Monoclinic LiCo2O3 from first principles

LiCo2O3 was modelled from LiMn2O3 (Cc) by replacing Mn by Co.

How was it computed?
Structure relaxed by PBEsol in a DFT program. Relaxed separately: the machine-learned potential MACE-MPA-0.

Computing times, on virtual CPUs of a shared Intel Xeon (Granite Rapids) server
Method | k-points | One run
PBEsol | 8×8×4 | 1.7 min on 16 CPUs
HSE06 | 4×4×2 | 9.1 min on 12 CPUs
MACE-MPA-0 | n/a | under 1 s on 1 CPU
One run is the wall time to compute the 24-atom cell from scratch, at fixed geometry with those k-points, plus any analysis of its bands, orbitals and charges, which differs between methods.

PBEsol often misses the gap of magnetic compounds like this one. The spins were started parallel, and another order may lie lower.

Where are the atoms?
Monoclinic, C2/c (No. 15), with a = 5.006 Å, b = 8.601 Å, c = 9.432 Å, β = 101.5°
Li 4e (0, 0.576, 1/4), 4e (0, 0.243, 1/4)
O 8f (0.112, 0.069, 0.115), 8f (0.358, 0.253, 0.386), 8f (0.121, 0.425, 0.113)
Co 4c (1/4, 1/4, 0), 8f (0.250, 0.083, 0.499), 4e (0, 0.097, 3/4)

Li has 6 O at 1.99 to 2.20 Å; Co has 6 O at 1.91 to 2.09 Å.

What does the calculation predict?
Method | Formation energy (eV/atom) | Spin moment per atom (μB) | Volume per atom (Å³) | Bulk modulus (GPa)
PBEsol | −1.180 | 0.49 | 8.29 | n/a
MACE-MPA-0 | n/a | n/a | 9.23 | 101

It has no band gap in PBEsol. r2SCAN in a DFT program has no result, as it didn't converge within the allowed steps.

What is known of its stability?
At 0 K, MACE-MPA-0 finds no imaginary vibration at the zone centre.